Relaxed structures: VPO5

The crystal structure of VPO5 was changed from C2/c to P4/nmm, C2/m, Cc or P4/n. The composition was held, and the atoms and the lattice relaxed within each structure's symmetry.

VPO5 (C2/c), unstable to distortion according to a learned potential, relaxed in PBEsol (VASP):
{"group": "C2/c", "cell": {"a": 7.144, "b": 7.268, "c": 6.987, "beta": 118.79}, "sites": [["O", "4e", 0, 0.0575, 0.25], ["O", "8f", 0.0036, 0.2491, 0.571], ["O", "8f", 0.1969, 0.4969, 0.8507], ["P", "4e", 0, 0.3726, 0.75], ["V", "4a", 0, 0, 0]]}

VPO5 (P4/nmm), relaxed in PBEsol (VASP):
{"group": "P4/nmm", "origin": 2, "cell": {"a": 6.191, "c": 4.306}, "sites": [["O", "2c", 0.25, 0.25, 0.2529], ["O", "8i", 0.0479, 0.75, 0.2898], ["P", "2b", 0.25, 0.75, 0.5], ["V", "2c", 0.25, 0.25, 0.6201]]}

VPO5 (Cc), relaxed in PBEsol (VASP):
{"group": "Cc", "cell": {"a": 7.23, "b": 7.009, "c": 7.257, "beta": 116.92}, "sites": [["O", "4a", 0.0151, 0.338, 0.7655], ["O", "4a", 0.1115, 0.2536, 0.1625], ["O", "4a", 0.1681, 0.0064, 0.9214], ["O", "4a", 0.3351, 0.4978, 0.5828], ["O", "4a", 0.4071, 0.2478, 0.8577], ["P", "4a", 0.0037, 0.1234, 0.2531], ["V", "4a", 0.2147, 0.2665, 0.965]]}

VPO5 (P4/n), relaxed in PBEsol (VASP):
{"group": "P4/n", "origin": 2, "cell": {"a": 6.044, "c": 4.388}, "sites": [["O", "2c", 0.25, 0.25, 0.8496], ["O", "8g", 0.0489, 0.7963, 0.7042], ["P", "2b", 0.25, 0.75, 0.5], ["V", "2c", 0.25, 0.25, 0.2115]]}
